MgLaPd2Ga (I-4m2)

The starting structure is a calculated one from the Alexandria database (agm005021912).

How was it computed?
Structure relaxed by r2SCAN in our DFT code. Relaxed separately: the hybrid HSE06 (our DFT code).

Computing times, on virtual CPUs of a shared AMD EPYC server
Method | k-points | One run
r2SCAN (our DFT code) | 9×9×9 | 62 s on 1 CPU
TM (VASP) | 9×9×9 | not given
MS2 (VASP) | 9×9×9 | not given
HSE06 (our DFT code) | 7×7×7 | 59 s on 4 CPUs
One run is the wall time to compute the 5-atom cell from scratch, at fixed geometry with those k-points, plus any analysis of its bands, orbitals and charges, which differs between methods.

The plasma energy is the unscreened one, from the bands' slopes on the Fermi surface, which was sampled on a fine grid of its own, and not on the k-mesh. It is not the plasmon's energy, which is shifted by transitions between bands. Among metals that have been measured, Drude fits to optical data mostly come within 10% of such values for simple and noble metals. They are up to about 40% lower for transition metals and their compounds, and lower still for strongly correlated ones. The mean over directions is a root mean square. The resistivity is only the part that phonons cause in a perfect, ordered crystal, by the Boltzmann equation with harmonic phonons and no thermal expansion. In tests, half of 74 compounds measured 1.1 to 2 times r2SCAN's value, or 1.2 to 2.1 times PBEsol's, in part from their defects. A quarter measured more, carbides often several times as much, and a few about a third less than was computed. The mean over directions is the inverse of the mean conductivity, and is near a polycrystal's value. HSE06 tends to make a metal's bands too wide and its moments too large, so a GGA is often nearer to measurement.

What does the calculation predict?
Formation energy (eV/atom): r2SCAN gives −0.751, HSE06 gives −0.846
Volume per atom (Å³): r2SCAN gives 20.43, HSE06 gives 20.65
Resistivity from phonons at 300 K (mean over directions), in μΩ cm: r2SCAN gives 27.8
Drude plasma energy (mean over directions), in eV: r2SCAN gives 4.78

It has no band gap in r2SCAN. It has none in HSE06 either.

What is known of its stability?
At 0 K, r2SCAN finds no imaginary vibration in a supercell of 135 atoms.

Where are the atoms?
data_MgLaPd2Ga
_symmetry_space_group_name_H-M 'I-4m2'
_symmetry_Int_Tables_number 119
_cell_length_a 4.131
_cell_length_b 4.131
_cell_length_c 11.975
_cell_angle_alpha 90
_cell_angle_beta 90
_cell_angle_gamma 90
loop_
_atom_site_label
_atom_site_fract_x
_atom_site_fract_y
_atom_site_fract_z
Mg1 0.5 0 0.25
Ga1 0 0.5 0.25
Pd1 0 0 0.3854
La1 0 0 0